Relaxed structures: Fe5Co2Ni

The Co and Ni atoms of Fe5Co2Ni were arranged in different patterns on the sites that they share. All patterns used one cell of 16 atoms with 6 of these sites, and the atoms and the lattice relaxed.

Fe5Co2Ni (I4/mmm), spin-polarized, relaxed in PBEsol (VASP):
{"group": "I4/mmm", "cell": {"a": 5.612, "c": 5.603}, "sites": [["Co", "4c", 0, 0.5, 0], ["Fe", "2a", 0, 0, 0], ["Fe", "8f", 0.25, 0.25, 0.25], ["Ni", "2b", 0, 0, 0.5]]}
